VReSe2Te2 (P-6m2)

VReSe2Te2 was derived from MoReSe2Te2 (P-6m2; itself made from MoTe2 by substitution) by replacing Mo by V.

How was it computed?
VASP relaxed the cell in rev-vdW-DF2, with PBE PAW potentials (V_sv, Se, Te, Re), a 500 eV cutoff, Gaussian smearing of 0.1 eV. That geometry also served for r2SCAN (VASP) and LDA (Quantum ESPRESSO).

Computing times, on virtual CPUs of a shared AMD EPYC server
Method | k-points | One run
rev-vdW-DF2 (VASP) | 12×12×3 | not given
LDA (Quantum ESPRESSO) | 12×12×3 | 7.9 min on 2 CPUs
r2SCAN (VASP) | 12×12×3 | not given
One run is the wall time to compute the 6-atom cell from scratch, at fixed geometry with those k-points, plus any analysis of its bands, orbitals and charges, which differs between methods.

A machine-learned potential finds that this structure, once disturbed, distorts and gains at least 27 meV per atom. The density of states is a broadened average over interpolated bands, and can be 20% or more from the value at the Fermi level itself. The spins were started parallel, and another order may lie lower.

What does the calculation predict?
Method | Formation energy (eV/atom) | Spin moment per atom (μB) | Volume per atom (Å³) | Density of states at E_F (states/eV per atom)
rev-vdW-DF2 | −0.186 | 0.14 | 22.85 | 0.61
r2SCAN | n/a | 0.27 | n/a | 0.41
LDA | n/a | 0.12 | n/a | 0.73

It has no band gap in rev-vdW-DF2, and the states at the Fermi level are mainly Re d and V d.

Where are the atoms?
Hexagonal, P-6m2 (No. 187), with a = 3.480 Å, c = 13.066 Å
Se 2i (2/3, 1/3, 0.3812)
V 1e (2/3, 1/3, 0)
Te 2g (0, 0, 0.1356)
Re 1b (0, 0, 1/2)